Relaxed structures: CrSb

A uniaxial stress strained CrSb along [11-20]. Positive strain is tensile. The atoms and the rest of the lattice relaxed, so that the only stress is the imposed one.

CrSb (P63/mmc), -1% uniaxial strain along [11-20], spin-polarized, relaxed in PBE (Quantum ESPRESSO):
{"group": "Cmcm", "cell": {"a": 3.981, "b": 6.993, "c": 5.896}, "sites": [["Cr", "4a", 0, 0, 0], ["Sb", "4c", 0, 0.3316, 0.75]]}

CrSb (P63/mmc), +1% uniaxial strain along [11-20], spin-polarized, relaxed in PBE (Quantum ESPRESSO):
{"group": "Cmcm", "cell": {"a": 4.062, "b": 6.938, "c": 5.868}, "sites": [["Cr", "4a", 0, 0, 0], ["Sb", "4c", 0, 0.335, 0.25]]}

CrSb (P63/mmc), +2% uniaxial strain along [11-20], spin-polarized, relaxed in PBE (Quantum ESPRESSO):
{"group": "Cmcm", "cell": {"a": 4.102, "b": 6.911, "c": 5.856}, "sites": [["Cr", "4a", 0, 0, 0], ["Sb", "4c", 0, 0.3367, 0.25]]}

CrSb (P63/mmc), +2% uniaxial strain along [11-20], other dimensions held, spin-polarized, relaxed in PBE (Quantum ESPRESSO):
{"group": "Cmcm", "cell": {"a": 4.102, "b": 6.965, "c": 5.881}, "sites": [["Cr", "4a", 0, 0, 0], ["Sb", "4c", 0, 0.3357, 0.25]]}
